Relaxed structures: SnGe3O8

One point defect at a time was put into SnGe3O8: O vacancy (site 2 of 3); Ge vacancy (site 1 of 2); Sn-on-Ge antisite (site 1 of 2). The perfect cell has 24 atoms. Its lattice was held, and the atoms relaxed.

A neutral O vacancy (site 2 of 3) in SnGe3O8 (Cmmm), 24-atom cell, relaxed in PBEsol (GPAW):
23
Lattice="6.3468 0 0 0 -6.4288 0 3.1734 3.2144 -5.9528" pbc="T T T"
Sn 6.374 0 -5.952
Sn 9.241 -3.214 -5.8
O 4.465 -3.214 -4.413
Ge 6.28 -3.214 -4.447
Ge 3.196 0 -4.446
O 5.103 0 -4.366
O 7.629 0 -4.37
O 6.437 -4.453 -3.004
Ge 3.188 -3.214 -3.012
O 6.437 -1.976 -3.004
O 3.137 -1.251 -2.998
O 3.137 1.251 -2.998
Ge 6.382 0 -2.939
O 1.927 -3.214 -1.575
O 4.458 -3.214 -1.612
O 5.043 0 -1.617
Ge 6.371 -3.214 -1.529
O 1.206 0 -1.474
Ge 3.103 0 -1.54
O 3.258 -5.257 -0.003
O 0.006 -4.386 -0.003
O 0.006 -2.043 -0.003
O 3.258 -1.172 -0.003

A neutral Ge vacancy (site 1 of 2) in SnGe3O8 (Cmmm), 24-atom cell, spin-polarized, relaxed in PBEsol (GPAW):
23
Lattice="6.3468 0 0 0 -6.4288 0 3.1734 3.2144 -5.9528" pbc="T T T"
Sn 3.173 -3.214 -5.912
O 3.173 -1.169 -5.946
Sn 6.347 0 -5.929
O 3.173 1.169 -5.946
Ge 3.173 0 -4.448
O 5.082 0 -4.362
O 7.612 0 -4.362
O 4.437 -3.214 -4.316
O 8.256 -3.214 -4.316
Ge 3.173 -3.214 -2.968
O 3.173 -1.246 -3.005
Ge 6.347 0 -2.966
O 3.173 1.246 -3.005
O 6.347 -4.531 -2.867
O 6.347 -1.897 -2.867
O 1.898 -3.214 -1.58
O 4.448 -3.214 -1.58
O 1.266 0 -1.568
Ge 3.173 0 -1.555
O 5.081 0 -1.568
Ge 6.347 -3.214 -1.548
O 3.173 -5.229 -0.173
O 3.173 -1.2 -0.173

A neutral Sn-on-Ge antisite (site 1 of 2) in SnGe3O8 (Cmmm), 24-atom cell, relaxed in PBEsol (GPAW):
24
Lattice="6.3468 0 0 0 -6.4288 0 3.1734 3.2144 -5.9528" pbc="T T T"
O 3.173 -1.172 -5.933
O 3.173 1.172 -5.933
O 4.375 -3.214 -4.369
Sn 6.347 -3.214 -4.43
O 8.319 -3.214 -4.369
Ge 3.173 0 -4.426
O 5.091 0 -4.373
O 7.602 0 -4.373
Ge 3.173 -3.214 -2.959
O 3.173 -1.251 -2.996
Ge 6.347 0 -2.952
O 3.173 1.251 -2.996
O 6.347 -4.515 -2.867
O 6.347 -1.914 -2.867
O 1.9 -3.214 -1.585
O 4.447 -3.214 -1.585
O 1.278 0 -1.572
Ge 3.173 0 -1.576
O 5.069 0 -1.572
Ge 6.347 -3.214 -1.478
O 3.173 -5.221 -0.117
O 3.173 -1.208 -0.117
Sn 3.173 -3.214 -0.015
Sn 6.347 0 -0.021
